Relaxed structures: Mg2NbPd3

Films of Mg2NbPd3 with (101) faces were cut to different thicknesses. Each has the bulk's composition, and bare surfaces. Indices refer to the conventional cell of the ordered crystal (P4/mmm). On the tetragonal axes of the simpler crystal in which Mg and Nb aren't told apart, (101) is of the type {301}. The in-plane lattice was held at the bulk's, and all atoms relaxed.

The (101) surface of Mg2NbPd3 (P4/mmm), 5.6 Å film, relaxed in r2SCAN:
12
Lattice="11.2935 0 0 0 2.9433 0 0 0 17.7259" pbc="T T F"
Pd 1.153 1.472 6.403
Mg 7.045 0 6.483
Nb 10.544 0 7.628
Pd 5.269 1.472 7.718
Mg 2.857 0 7.903
Pd 8.26 1.472 8.319
Pd 0.781 1.472 9.407
Mg 6.184 0 9.823
Pd 3.772 1.472 10.008
Nb 9.792 0 10.097
Mg 1.997 0 11.243
Pd 7.889 1.472 11.323

The (101) surface of Mg2NbPd3 (P4/mmm), 5.6 Å film, relaxed in PBEsol:
12
Lattice="11.3193 0 0 0 2.918 0 0 0 17.7259" pbc="T T F"
Pd 1.113 1.459 6.407
Mg 7.098 0 6.52
Nb 10.542 0 7.622
Pd 5.312 1.459 7.752
Mg 2.886 0 7.854
Pd 8.287 1.459 8.386
Pd 0.775 1.459 9.34
Mg 6.176 0 9.872
Pd 3.751 1.459 9.974
Nb 9.84 0 10.104
Mg 1.964 0 11.206
Pd 7.949 1.459 11.319

The (101) surface of Mg2NbPd3 (P4/mmm), 8.5 Å film, relaxed in r2SCAN:
18
Lattice="11.2935 0 0 0 2.9433 0 0 0 20.5453" pbc="T T F"
Mg 7.12 0 6.396
Pd 1.275 1.472 6.585
Pd 5.091 1.472 7.329
Nb 10.631 0 7.735
Mg 2.924 0 8.194
Pd 8.342 1.472 8.253
Mg 6.157 0 9.242
Pd 0.859 1.472 9.456
Nb 9.792 0 10.273
Pd 4.146 1.472 10.273
Pd 7.432 1.472 11.089
Mg 2.134 0 11.303
Pd 11.242 1.472 12.292
Mg 5.367 0 12.351
Nb 8.954 0 12.811
Pd 3.2 1.472 13.216
Pd 7.016 1.472 13.96
Mg 1.171 0 14.15

The (101) surface of Mg2NbPd3 (P4/mmm), 8.5 Å film, relaxed in PBEsol:
18
Lattice="11.3193 0 0 0 2.918 0 0 0 20.5453" pbc="T T F"
Mg 7.115 0 6.438
Pd 1.231 1.459 6.605
Pd 5.097 1.459 7.397
Nb 10.615 0 7.726
Mg 2.916 0 8.187
Pd 8.356 1.459 8.304
Mg 6.186 0 9.294
Pd 0.808 1.459 9.425
Nb 9.815 0 10.273
Pd 4.155 1.459 10.273
Pd 7.502 1.459 11.12
Mg 2.124 0 11.251
Pd 11.274 1.459 12.241
Mg 5.394 0 12.358
Nb 9.015 0 12.819
Pd 3.213 1.459 13.148
Pd 7.079 1.459 13.941
Mg 1.195 0 14.107

The (101) surface of Mg2NbPd3 (P4/mmm), 11.3 Å film, relaxed in r2SCAN:
24
Lattice="11.2935 0 0 0 2.9433 0 0 0 23.3647" pbc="T T F"
Mg 7.227 0 6.407
Pd 1.177 1.472 6.361
Pd 5.144 1.472 7.276
Nb 10.742 0 7.745
Mg 2.838 0 7.966
Pd 8.467 1.472 8.278
Mg 6.22 0 9.184
Pd 0.902 1.472 9.518
Pd 4.024 1.472 10.007
Nb 9.845 0 10.366
Pd 7.516 1.472 11.07
Mg 2.227 0 11.38
Mg 5.314 0 11.984
Pd 0.024 1.472 12.294
Nb 8.989 0 12.999
Pd 3.517 1.472 13.358
Pd 6.638 1.472 13.847
Mg 1.32 0 14.181
Pd 10.367 1.472 15.087
Mg 4.702 0 15.399
Nb 8.092 0 15.62
Pd 2.397 1.472 16.089
Mg 0.314 0 16.958
Pd 6.364 1.472 17.004

The (101) surface of Mg2NbPd3 (P4/mmm), 11.3 Å film, relaxed in PBEsol:
24
Lattice="11.3193 0 0 0 2.918 0 0 0 23.3647" pbc="T T F"
Mg 7.21 0 6.449
Pd 1.146 1.459 6.406
Pd 5.125 1.459 7.33
Nb 10.742 0 7.761
Mg 2.826 0 7.987
Pd 8.485 1.459 8.323
Mg 6.24 0 9.22
Pd 0.867 1.459 9.523
Pd 4.03 1.459 10.016
Nb 9.853 0 10.369
Pd 7.556 1.459 11.1
Mg 2.228 0 11.37
Mg 5.329 0 11.994
Pd 0.001 1.459 12.265
Nb 9.024 0 12.996
Pd 3.527 1.459 13.348
Pd 6.691 1.459 13.842
Mg 1.317 0 14.145
Pd 10.392 1.459 15.041
Mg 4.731 0 15.378
Nb 8.135 0 15.603
Pd 2.432 1.459 16.035
Mg 0.348 0 16.916
Pd 6.412 1.459 16.959

The (101) surface of Mg2NbPd3 (P4/mmm), 14.1 Å film, relaxed in r2SCAN:
30
Lattice="11.2935 0 0 0 2.9433 0 0 0 26.1841" pbc="T T F"
Mg 7.186 0 6.437
Pd 1.179 1.472 6.465
Pd 5.147 1.472 7.349
Nb 10.62 0 7.742
Mg 2.883 0 8
Pd 8.378 1.472 8.33
Mg 6.233 0 9.258
Pd 0.887 1.472 9.409
Pd 4.06 1.472 10.07
Nb 9.858 0 10.32
Mg 2.133 0 11.238
Pd 7.572 1.472 11.159
Mg 5.402 0 12.026
Pd 0.045 1.472 12.259
Nb 9.042 0 13.092
Pd 3.395 1.472 13.092
Pd 6.745 1.472 13.925
Mg 1.387 0 14.158
Mg 4.657 0 14.946
Pd 10.512 1.472 15.026
Nb 8.225 0 15.864
Pd 2.73 1.472 16.114
Pd 5.903 1.472 16.775
Mg 0.557 0 16.926
Pd 9.706 1.472 17.855
Mg 3.907 0 18.184
Nb 7.463 0 18.442
Pd 1.643 1.472 18.835
Mg 10.898 0 19.747
Pd 5.611 1.472 19.719

The (101) surface of Mg2NbPd3 (P4/mmm), 14.1 Å film, relaxed in PBEsol:
30
Lattice="11.3193 0 0 0 2.918 0 0 0 26.1841" pbc="T T F"
Mg 7.174 0 6.489
Pd 1.141 1.459 6.524
Pd 5.128 1.459 7.406
Nb 10.611 0 7.766
Mg 2.866 0 8.036
Pd 8.389 1.459 8.39
Mg 6.238 0 9.3
Pd 0.831 1.459 9.43
Pd 4.057 1.459 10.097
Nb 9.862 0 10.341
Mg 2.123 0 11.243
Pd 7.603 1.459 11.191
Mg 5.415 0 12.043
Pd 0.017 1.459 12.254
Nb 9.062 0 13.092
Pd 3.403 1.459 13.092
Pd 6.788 1.459 13.931
Mg 1.39 0 14.142
Mg 4.682 0 14.941
Pd 10.522 1.459 14.994
Nb 8.263 0 15.843
Pd 2.748 1.459 16.087
Pd 5.974 1.459 16.754
Mg 0.567 0 16.884
Pd 9.736 1.459 17.794
Mg 3.94 0 18.148
Nb 7.514 0 18.418
Pd 1.677 1.459 18.779
Mg 10.951 0 19.695
Pd 5.665 1.459 19.66
